Computed properties of CaVS3 (Pnma)

This crystal was derived from CaVO3 (Pnma) by replacing O by S.

Method
Our DFT code relaxed the cell in r2SCAN, with our DFT code's soft PAW datasets, plane waves to 500 eV, Gaussian smearing of 0.1 eV. A copy was also relaxed with the hybrid HSEsol (our DFT code).

Computing times, on virtual CPUs of a shared AMD EPYC server
Method | k-points | One run
r2SCAN (our DFT code) | 5×3×5 | 2.4 min on 2 CPUs
r2SCAN (VASP) | 5×3×5 | not given
OFR2 (VASP) | 5×3×5 | not given
r2SCAN+rVV10 (our DFT code) | 5×3×5 | 62 s on 2 CPUs
HSEsol (our DFT code) | 5×3×5 | 97 s on 12 CPUs
HSE06 (our DFT code) | 5×3×5 | 1.7 min on 12 CPUs
PBEsol+DMFT (w2dynamics) | 6×6×4 | not given
One run is the wall time to compute the 20-atom cell from scratch, at fixed geometry with those k-points, plus any analysis of its bands, orbitals and charges, which differs between methods. DMFT's k-points and times are for primitive cells, which can have fewer atoms, and one run covers its bands and all the iterations of its loop.

r2SCAN tends to overstate a metal's moments. The formation energy's elemental references include the S8 molecule. HSEsol tends to make a metal's bands too wide and its moments too large, so a GGA is often nearer to measurement. HSEsol is HSE06's screened hybrid on PBEsol in place of PBE. The density of states is a broadened average over interpolated bands, and can be 20% or more from the value at the Fermi level itself. Bulk CaVS3 was computed with parallel spins. At its relaxed geometry under PBEsol, the lower of two antiparallel starts ends about 30 meV per magnetic atom higher, and no other order was tried. That test may not hold for r2SCAN, which finds much larger moments.

Structure
The crystal is orthorhombic (Pnma). Its primitive cell in extended XYZ format, in Å:
20
Lattice="6.6907 0 0 0 9.1205 0 0 0 6.2415" pbc="T T T"
S 3.252 2.28 3.806
S 3.438 6.84 2.436
S 0.093 6.84 0.685
S 6.598 2.28 5.556
S 1.274 5.03 4.251
S 5.417 4.091 1.991
S 2.071 4.091 1.13
S 4.619 5.03 5.112
S 4.619 8.651 5.112
S 2.071 0.469 1.13
S 5.417 0.469 1.991
S 1.274 8.651 4.251
Ca 0.641 2.28 2.888
Ca 6.05 6.84 3.353
Ca 2.705 6.84 6.009
Ca 3.986 2.28 0.233
V 0 0 0
V 3.345 0 3.121
V 3.345 4.56 3.121
V 0 4.56 0

Properties
Property | Method and value
Formation energy (eV/atom) | r2SCAN gives −1.496
Spin moment per atom (μB) | r2SCAN gives 0.20, HSEsol gives 0.20
Volume per atom (Å³) | r2SCAN gives 19.04, HSEsol gives 18.47
Density of states within 0.4 eV of E_F (states/eV per atom) | r2SCAN gives 0.45, HSEsol gives 0.12

It has no band gap in r2SCAN, and the states at the Fermi level are mainly V d and S p. It has none in HSEsol either. Dynamical mean-field theory (PBEsol+DMFT in w2dynamics; U = 5.8 eV and J = 0.64 eV on V d; a static U of 3 eV on S p) describes the paramagnet at 600 K. Such results depend on U and J, and some true Mott insulators stay metals. The paramagnet is a Fermi liquid. It has a mass enhancement of 1.8 and unscreened d moments of up to 0.9 μB.